Computed properties of BaCu2In (P63/mmc)

The starting structure is a calculated one from the Alexandria database (agm002266739).

How was it computed?
VASP relaxed the cell in r2SCAN, with PBE PAW potentials (Cu, In_d, Ba_sv_GW), a 520 eV cutoff, Gaussian smearing of 0.1 eV. That geometry also served for TASK (VASP). A copy was also relaxed with PBEsol (Quantum ESPRESSO) and the machine-learned potential MACE-MPA-0.

Computing times, on virtual CPUs of a shared AMD EPYC server
Method | k-points | One run
r2SCAN (VASP) | 9×9×3 | not given
PBEsol (Quantum ESPRESSO) | 9×9×3 | 3.5 min on 8 CPUs
TASK (VASP) | 9×9×3 | not given
MACE-MPA-0 | n/a | under 1 s on 1 CPU
One run is the wall time to compute the 8-atom cell from scratch, at fixed geometry with those k-points, plus any analysis of its bands, orbitals and charges, which differs between methods.

TASK is a meta-GGA for band gaps, whose exchange depends strongly on the kinetic energy density, with LDA correlation. The density of states is a broadened average over interpolated bands, and can be 20% or more from the value at the Fermi level itself.

Where are the atoms?
{"space_group": "P63/mmc (No. 194)", "abc_angstrom": [4.522, 4.522, 11.383], "angles": [90, 90, 120], "sites": [["Cu", "4f", 0.6667, 0.3333, 0.029], ["In", "2a", 0, 0, 0], ["Ba", "2c", 0.3333, 0.6667, 0.25]]}

What is known of its stability?
At 0 K, PBEsol in the program VASP finds no imaginary vibration at the zone centre.

What does the calculation predict?
Property | Method and value
Formation energy (eV/atom) | r2SCAN gives −0.206, PBEsol gives −0.148, MACE-MPA-0 gives −0.163
Volume per atom (Å³) | r2SCAN gives 25.20, PBEsol gives 24.11, MACE-MPA-0 gives 25.78
Bulk modulus (GPa) | MACE-MPA-0 gives 38
Density of states at E_F (states/eV per atom) | r2SCAN gives 0.56, PBEsol gives 0.57, TASK gives 0.48
Shear modulus (GPa) | MACE-MPA-0 gives 18
Debye temperature from elasticity (K) | MACE-MPA-0 gives 194
Highest phonon at Γ (cm⁻¹) | MACE-MPA-0 gives 173

It has no band gap in r2SCAN, and the states at the Fermi level are mainly Cu d and In p.